Orthorhombic NiAlGa from first principles

NiAlGa was modelled from NiZnGa (Amm2) by replacing Zn by Al.

Method
The DFT code relaxed the cell in r2SCAN, with the DFT code's soft PAW datasets, plane waves to 500 eV, Gaussian smearing of 0.1 eV. A copy was also relaxed with PBEsol and the machine-learned potential PET-OMat-S.

Computing times, on virtual CPUs of a shared AMD EPYC server
Method | k-points | One run
r2SCAN | 9×8×8 | 61 s on 1 CPU
PBEsol | 9×8×8 | 39 s on 1 CPU
r2SCAN+rVV10 | 9×8×8 | 37 s on 1 CPU
HSE06 | 7×7×7 | 59 s on 4 CPUs
HSE12s | 7×7×7 | 62 s on 4 CPUs
PET-OMat-S | n/a | under 1 s on 1 CPU
PBEsol+DMFT (w2dynamics) | 8×8×8 | not given
One run is the wall time to compute the 6-atom cell from scratch, at fixed geometry with those k-points, plus any analysis of its bands, orbitals and charges, which differs between methods. DMFT's k-points and times are for primitive cells, which can have fewer atoms, and one run covers its bands and all the iterations of its loop.

The properties listed below are for a state with no moment on Ni. The density of states is a broadened average over interpolated bands, and can be 20% or more from the value at the Fermi level itself. A review of the runs doubts the density of states from HSE06 and HSE12s, as the k-mesh, or the interpolation on it, may be too coarse.

Structure
Orthorhombic, Amm2 (No. 38), with a = 4.145 Å, b = 5.207 Å, c = 8.277 Å
Ni 4d (0, 0.251, 0.003)
Al 2a (0, 0, 0.752), 2b (1/2, 0, 0.543)
Ga 2a (0, 0, 0.252), 2b (1/2, 0, 0.952)

Properties
Property | r2SCAN | PBEsol | PET-OMat-S
Formation energy (eV/atom) | −0.376 | −0.378 | −0.361
Volume per atom (Å³) | 14.89 | 14.81 | 15.25
Bulk modulus (GPa) | n/a | 122 | 105
Density of states at E_F (states/eV per atom) | 0.36 | 0.39 | n/a
Highest phonon at Γ (cm⁻¹) | 394 | 392 | 380

It has no band gap in r2SCAN, and the states at the Fermi level are mainly Ni d, Ga p and Al p. It has none in HSE06 or HSE12s either. Dynamical mean-field theory (PBEsol+DMFT in w2dynamics; U = 8.5 eV and J = 0.93 eV on Ni d) describes the paramagnet at 600 K. Such results depend on U and J. The paramagnet is a Fermi liquid. It has a mass enhancement of 1.1 and no large unscreened d moment.

Stability
At 0 K, r2SCAN finds no imaginary vibration at the zone centre, though PET-OMat-S finds a vibration that is very soft or unstable.